Relaxed structures: CaYNi2As2

In CaYNi2As2, one Ca atom in 4 was replaced by Na, Zr or La. All runs used one cell of 24 atoms, in which the atoms and the lattice relaxed.

CaYNi2As2 (P-3m1), relaxed in PBEsol:
{"group": "P-3m1", "cell": {"a": 3.99, "c": 7.932}, "sites": [["As", "2d", "1/3", "2/3", 0.2563], ["Ca", "1a", 0, 0, 0], ["Ni", "2d", "1/3", "2/3", 0.7368], ["Y", "1b", 0, 0, 0.5]]}

CaYNi2As2 (P-3m1), relaxed in r2SCAN+SOC:
{"group": "P-3m1", "cell": {"a": 4.006, "c": 8.073}, "sites": [["As", "2d", "1/3", "2/3", 0.255], ["Ca", "1a", 0, 0, 0], ["Ni", "2d", "1/3", "2/3", 0.736], ["Y", "1b", 0, 0, 0.5]]}

CaYNi2As2 (P-3m1), relaxed in HSE06:
{"group": "P-3m1", "cell": {"a": 4.025, "c": 7.974}, "sites": [["As", "2d", "1/3", "2/3", 0.7417], ["Ca", "1a", 0, 0, 0], ["Ni", "2d", "1/3", "2/3", 0.2625], ["Y", "1b", 0, 0, 0.5]]}

CaYNi2As2 (P-3m1), relaxed in HSE03:
{"group": "P-3m1", "cell": {"a": 4.027, "c": 7.981}, "sites": [["As", "2d", "1/3", "2/3", 0.2583], ["Ca", "1a", 0, 0, 0], ["Ni", "2d", "1/3", "2/3", 0.7375], ["Y", "1b", 0, 0, 0.5]]}

Na substituting for Ca in CaYNi2As2 (P-3m1), 1 in 4, relaxed in r2SCAN:
{"group": "P-3m1", "cell": {"a": 7.986, "c": 8.141}, "sites": [["As", "2d", "1/3", "2/3", 0.7465], ["As", "6i", 0.1668, 0.3336, 0.2564], ["Ca", "3e", 0, 0.5, 0], ["Na", "1a", 0, 0, 0], ["Ni", "2d", "1/3", "2/3", 0.2652], ["Ni", "6i", 0.1666, 0.3331, 0.7361], ["Y", "1b", 0, 0, 0.5], ["Y", "3f", 0, 0.5, 0.5]]}

Na substituting for Ca in CaYNi2As2 (P-3m1), 1 in 4, relaxed in PBEsol:
{"group": "P-3m1", "cell": {"a": 7.95, "c": 8.018}, "sites": [["As", "2d", "1/3", "2/3", 0.7453], ["As", "6i", 0.1667, 0.3334, 0.2576], ["Ca", "3e", 0, 0.5, 0], ["Na", "1a", 0, 0, 0], ["Ni", "2d", "1/3", "2/3", 0.2642], ["Ni", "6i", 0.1666, 0.3332, 0.7362], ["Y", "1b", 0, 0, 0.5], ["Y", "3f", 0, 0.5, 0.5]]}

Na substituting for Ca in CaYNi2As2 (P-3m1), 1 in 4, relaxed in r2SCAN+SOC:
{"group": "P-3m1", "cell": {"a": 7.979, "c": 8.16}, "sites": [["As", "2d", "1/3", "2/3", 0.7465], ["As", "6i", 0.1668, 0.3337, 0.2562], ["Ca", "3e", 0, 0.5, 0], ["Na", "1a", 0, 0, 0], ["Ni", "2d", "1/3", "2/3", 0.2655], ["Ni", "6i", 0.1665, 0.333, 0.7359], ["Y", "1b", 0, 0, 0.5], ["Y", "3f", 0, 0.5, 0.5]]}

Na substituting for Ca in CaYNi2As2 (P-3m1), 1 in 4, relaxed in HSE06:
{"group": "P-3m1", "cell": {"a": 8.005, "c": 8.09}, "sites": [["As", "2d", "1/3", "2/3", 0.7437], ["As", "6i", 0.1668, 0.3337, 0.2595], ["Ca", "3e", 0, 0.5, 0], ["Na", "1a", 0, 0, 0], ["Ni", "2d", "1/3", "2/3", 0.2639], ["Ni", "6i", 0.1666, 0.3331, 0.7378], ["Y", "1b", 0, 0, 0.5], ["Y", "3f", 0, 0.5, 0.5]]}

Na substituting for Ca in CaYNi2As2 (P-3m1), 1 in 4, relaxed in HSE03:
{"group": "P-3m1", "cell": {"a": 8.009, "c": 8.096}, "sites": [["As", "2d", "1/3", "2/3", 0.7436], ["As", "6i", 0.1668, 0.3337, 0.2596], ["Ca", "3e", 0, 0.5, 0], ["Na", "1a", 0, 0, 0], ["Ni", "2d", "1/3", "2/3", 0.2639], ["Ni", "6i", 0.1666, 0.3331, 0.7378], ["Y", "1b", 0, 0, 0.5], ["Y", "3f", 0, 0.5, 0.5]]}

Zr substituting for Ca in CaYNi2As2 (P-3m1), 1 in 4, relaxed in r2SCAN:
{"group": "P-3m1", "cell": {"a": 8.025, "c": 7.772}, "sites": [["As", "2d", "1/3", "2/3", 0.738], ["As", "6i", 0.1655, 0.3309, 0.2447], ["Ca", "3e", 0, 0.5, 0], ["Ni", "2d", "1/3", "2/3", 0.2558], ["Ni", "6i", 0.1645, 0.3291, 0.7487], ["Y", "1b", 0, 0, 0.5], ["Y", "3f", 0, 0.5, 0.5], ["Zr", "1a", 0, 0, 0]]}

Zr substituting for Ca in CaYNi2As2 (P-3m1), 1 in 4, relaxed in PBEsol:
{"group": "P-3m1", "cell": {"a": 7.989, "c": 7.638}, "sites": [["As", "2d", "1/3", "2/3", 0.737], ["As", "6i", 0.1654, 0.3307, 0.2442], ["Ca", "3e", 0, 0.5, 0], ["Ni", "2d", "1/3", "2/3", 0.256], ["Ni", "6i", 0.1649, 0.3297, 0.7487], ["Y", "1b", 0, 0, 0.5], ["Y", "3f", 0, 0.5, 0.5], ["Zr", "1a", 0, 0, 0]]}

Zr substituting for Ca in CaYNi2As2 (P-3m1), 1 in 4, relaxed in r2SCAN+SOC:
{"group": "P-3m1", "cell": {"a": 8.022, "c": 7.781}, "sites": [["As", "2d", "1/3", "2/3", 0.7383], ["As", "6i", 0.1654, 0.3308, 0.2446], ["Ca", "3e", 0, 0.5, 0], ["Ni", "2d", "1/3", "2/3", 0.2558], ["Ni", "6i", 0.1646, 0.3291, 0.7484], ["Y", "1b", 0, 0, 0.5], ["Y", "3f", 0, 0.5, 0.5], ["Zr", "1a", 0, 0, 0]]}

Zr substituting for Ca in CaYNi2As2 (P-3m1), 1 in 4, relaxed in HSE06:
{"group": "P-3m1", "cell": {"a": 8.068, "c": 7.638}, "sites": [["As", "2d", "1/3", "2/3", 0.7337], ["As", "6i", 0.1651, 0.3302, 0.245], ["Ca", "3e", 0, 0.5, 0], ["Ni", "2d", "1/3", "2/3", 0.2556], ["Ni", "6i", 0.1645, 0.3289, 0.7504], ["Y", "1b", 0, 0, 0.5], ["Y", "3f", 0, 0.5, 0.5], ["Zr", "1a", 0, 0, 0]]}

Zr substituting for Ca in CaYNi2As2 (P-3m1), 1 in 4, relaxed in HSE03:
{"group": "P-3m1", "cell": {"a": 8.07, "c": 7.652}, "sites": [["As", "2d", "1/3", "2/3", 0.7339], ["As", "6i", 0.1651, 0.3301, 0.2451], ["Ca", "3e", 0, 0.5, 0], ["Ni", "2d", "1/3", "2/3", 0.2556], ["Ni", "6i", 0.1645, 0.329, 0.7502], ["Y", "1b", 0, 0, 0.5], ["Y", "3f", 0, 0.5, 0.5], ["Zr", "1a", 0, 0, 0]]}

La substituting for Ca in CaYNi2As2 (P-3m1), 1 in 4, relaxed in r2SCAN:
{"group": "P-3m1", "cell": {"a": 8.069, "c": 8.021}, "sites": [["As", "2d", "1/3", "2/3", 0.7452], ["As", "6i", 0.168, 0.3359, 0.2594], ["Ca", "3e", 0, 0.5, 0], ["La", "1a", 0, 0, 0], ["Ni", "2d", "1/3", "2/3", 0.2645], ["Ni", "6i", 0.1665, 0.3329, 0.7369], ["Y", "1b", 0, 0, 0.5], ["Y", "3f", 0, 0.5, 0.5]]}

La substituting for Ca in CaYNi2As2 (P-3m1), 1 in 4, relaxed in PBEsol:
{"group": "P-3m1", "cell": {"a": 8.022, "c": 7.907}, "sites": [["As", "2d", "1/3", "2/3", 0.7448], ["As", "6i", 0.1679, 0.3358, 0.2598], ["Ca", "3e", 0, 0.5, 0], ["La", "1a", 0, 0, 0], ["Ni", "2d", "1/3", "2/3", 0.264], ["Ni", "6i", 0.1664, 0.3329, 0.7372], ["Y", "1b", 0, 0, 0.5], ["Y", "3f", 0, 0.5, 0.5]]}

La substituting for Ca in CaYNi2As2 (P-3m1), 1 in 4, relaxed in r2SCAN+SOC:
{"group": "P-3m1", "cell": {"a": 8.062, "c": 8.037}, "sites": [["As", "2d", "1/3", "2/3", 0.7455], ["As", "6i", 0.168, 0.336, 0.2591], ["Ca", "3e", 0, 0.5, 0], ["La", "1a", 0, 0, 0], ["Ni", "2d", "1/3", "2/3", 0.265], ["Ni", "6i", 0.1665, 0.333, 0.7369], ["Y", "1b", 0, 0, 0.5], ["Y", "3f", 0, 0.5, 0.5]]}

La substituting for Ca in CaYNi2As2 (P-3m1), 1 in 4, relaxed in HSE06:
{"group": "P-3m1", "cell": {"a": 8.101, "c": 7.927}, "sites": [["As", "2d", "1/3", "2/3", 0.7422], ["As", "6i", 0.1678, 0.3356, 0.2606], ["Ca", "3e", 0, 0.5, 0], ["La", "1a", 0, 0, 0], ["Ni", "2d", "1/3", "2/3", 0.2632], ["Ni", "6i", 0.1664, 0.3329, 0.7369], ["Y", "1b", 0, 0, 0.5], ["Y", "3f", 0, 0.5, 0.5]]}

La substituting for Ca in CaYNi2As2 (P-3m1), 1 in 4, relaxed in HSE03:
{"group": "P-3m1", "cell": {"a": 8.104, "c": 7.935}, "sites": [["As", "2d", "1/3", "2/3", 0.7422], ["As", "6i", 0.1678, 0.3356, 0.2606], ["Ca", "3e", 0, 0.5, 0], ["La", "1a", 0, 0, 0], ["Ni", "2d", "1/3", "2/3", 0.2632], ["Ni", "6i", 0.1665, 0.3329, 0.7369], ["Y", "1b", 0, 0, 0.5], ["Y", "3f", 0, 0.5, 0.5]]}
